Relaxed structures: Nb3Te4

Films of Nb3Te4 with (0001) faces were cut to different thicknesses. Each has the bulk's composition, and bare surfaces. The in-plane lattice was held at the bulk's, and all atoms relaxed.

Nb3Te4 (P63/m), relaxed in PBE (GPAW):
{"group": "P6_3/m", "cell": {"a": 10.79, "c": 3.636}, "sites": [["Nb", "6h", 0.1026, 0.6136, 0.75], ["Te", "2c", "1/3", "2/3", 0.25], ["Te", "6h", 0.0662, 0.3392, 0.75]]}

The (0001) surface of Nb3Te4 (P63/m), 3.7 Å film, relaxed in PBE (GPAW):
14
Lattice="10.7892 0 0 -5.3946 9.3437 0 0 0 14.8285" pbc="T T F"
Te 5.395 3.115 4.841
Te -1.037 3.681 6.392
Te 2.725 6.605 6.392
Te -1.688 8.401 6.392
Nb 4.808 1.625 7.088
Nb 6.978 3.351 7.088
Nb 4.398 4.368 7.088
Nb 0.997 4.976 7.74
Nb -1.584 5.992 7.74
Nb 0.587 7.719 7.74
Te 7.083 0.943 8.437
Te 2.669 2.739 8.437
Te 6.432 5.663 8.437
Te 0 6.229 9.988

The (0001) surface of Nb3Te4 (P63/m), 5.5 Å film, relaxed in PBE (GPAW):
21
Lattice="10.7892 0 0 -5.3946 9.3437 0 0 0 16.6569" pbc="T T F"
Te -1.445 3.689 6.205
Te 2.922 6.248 6.205
Te -1.477 8.75 6.205
Te 5.395 3.115 6.375
Nb 1.271 4.205 7.003
Nb -2.389 6.141 7.003
Nb 1.118 8.342 7.003
Te 7.926 0.889 8.328
Nb 5.02 1.081 8.328
Te 2.201 2.035 8.328
Nb 7.343 3.807 8.328
Nb 3.821 4.455 8.328
Te 0 6.229 8.328
Te 6.056 6.42 8.328
Nb 1.271 4.205 9.654
Nb -2.389 6.141 9.654
Nb 1.118 8.342 9.654
Te 5.395 3.115 10.282
Te -1.445 3.689 10.452
Te 2.922 6.248 10.452
Te -1.477 8.75 10.452

The (0001) surface of Nb3Te4 (P63/m), 7.3 Å film, relaxed in PBE (GPAW):
28
Lattice="10.7892 0 0 -5.3946 9.3437 0 0 0 18.4854" pbc="T T F"
Te -1.151 3.411 6.208
Te 3.016 6.642 6.208
Te -1.866 8.635 6.208
Te 5.395 3.115 6.316
Nb 1.242 4.756 6.925
Nb -1.897 5.89 6.925
Nb 0.655 8.041 6.925
Te 7.506 0.573 8.29
Nb 4.724 0.941 8.258
Te 2.138 2.557 8.29
Nb 7.612 3.621 8.258
Nb 3.847 4.782 8.258
Te 6.54 6.214 8.29
Te 0 6.229 8.717
Te 5.395 3.115 9.769
Te -1.145 3.13 10.196
Nb 1.547 4.562 10.228
Nb -2.218 5.723 10.228
Te 3.257 6.787 10.196
Nb 0.67 8.403 10.228
Te -2.112 8.771 10.196
Nb 4.74 1.302 11.56
Nb 7.291 3.454 11.56
Nb 4.152 4.587 11.56
Te 0 6.229 12.169
Te 7.26 0.709 12.278
Te 2.378 2.702 12.278
Te 6.545 5.933 12.278

The (0001) surface of Nb3Te4 (P63/m), 9.1 Å film, relaxed in PBE (GPAW):
35
Lattice="10.7892 0 0 -5.3946 9.3437 0 0 0 20.3138" pbc="T T F"
Te -1.371 3.564 6.145
Te 2.993 6.375 6.145
Te -1.623 8.749 6.145
Te 5.395 3.115 6.353
Nb 1.137 4.567 6.97
Nb -2.008 6.076 6.97
Nb 0.871 8.044 6.97
Te 7.656 0.676 8.221
Te 2.152 2.375 8.221
Te 6.375 6.292 8.221
Nb 4.878 1.062 8.313
Nb 7.43 3.694 8.313
Nb 3.875 4.588 8.313
Te 0 6.229 8.647
Te 5.395 3.115 10.157
Te -1.276 3.282 10.157
Nb 1.496 4.324 10.157
Nb -2.398 5.886 10.157
Te 3.19 6.597 10.157
Nb 0.902 8.477 10.157
Te -1.914 8.808 10.157
Te 0 6.229 11.667
Nb 4.878 1.062 12.001
Nb 7.43 3.694 12.001
Nb 3.875 4.588 12.001
Te 7.656 0.676 12.092
Te 2.152 2.375 12.092
Te 6.375 6.292 12.092
Nb 1.137 4.567 13.343
Nb -2.008 6.076 13.343
Nb 0.871 8.044 13.343
Te 5.395 3.115 13.96
Te -1.371 3.564 14.169
Te 2.993 6.375 14.169
Te -1.623 8.749 14.169
